Relaxed structures: AsTaO4

In AsTaO4, every As atom was replaced by P or Bi. Each began in the structure of AsTaO4, and the atoms and the lattice relaxed within its symmetry.

AsTaO4 (Cmmm), unstable to distortion according to a learned potential, relaxed in r2SCAN (VASP):
{"group": "Cmmm", "cell": {"a": 6.73, "b": 6.904, "c": 3.122}, "sites": [["As", "2a", 0, 0, 0], ["O", "4h", 0.2083, 0, 0.5], ["O", "4i", 0, 0.3135, 0], ["Ta", "2c", 0, 0.5, 0.5]]}

PTaO4 (Cmmm), unstable to distortion according to a learned potential, relaxed in PBEsol (GPAW) (doubtful: it relaxed to a cell whose proportions differ from the given one's by over 8%):
{"group": "Cmmm", "cell": {"a": 6.479, "b": 6.56, "c": 2.701}, "sites": [["O", "4h", 0.18, 0, 0.5], ["O", "4i", 0, 0.255, 0], ["P", "2a", 0, 0, 0], ["Ta", "2c", 0, 0.5, 0.5]]}

PTaO4 (Cmmm), unstable to distortion according to a learned potential, relaxed in r2SCAN (VASP) (doubtful: it relaxed to a cell whose proportions differ from the given one's by over 8%):
{"group": "Cmmm", "cell": {"a": 6.481, "b": 6.553, "c": 2.687}, "sites": [["O", "4h", 0.1779, 0.5, 0.5], ["O", "4i", 0, 0.2489, 0], ["P", "2b", 0, 0.5, 0], ["Ta", "2d", 0, 0, 0.5]]}

PTaO4 (Cmmm), held on the lattice of AsTaO4, relaxed in PBEsol (GPAW):
{"group": "Cmmm", "cell": {"a": 6.736, "b": 6.903, "c": 3.107}, "sites": [["O", "4h", 0.2011, 0, 0.5], ["O", "4i", 0, 0.3106, 0], ["P", "2a", 0, 0, 0], ["Ta", "2c", 0, 0.5, 0.5]]}

PTaO4 (Cmmm), held on the lattice of AsTaO4, relaxed in r2SCAN (VASP):
{"group": "Cmmm", "cell": {"a": 6.73, "b": 6.904, "c": 3.122}, "sites": [["O", "4h", 0.2017, 0, 0.5], ["O", "4i", 0, 0.3118, 0], ["P", "2a", 0, 0, 0], ["Ta", "2c", 0, 0.5, 0.5]]}
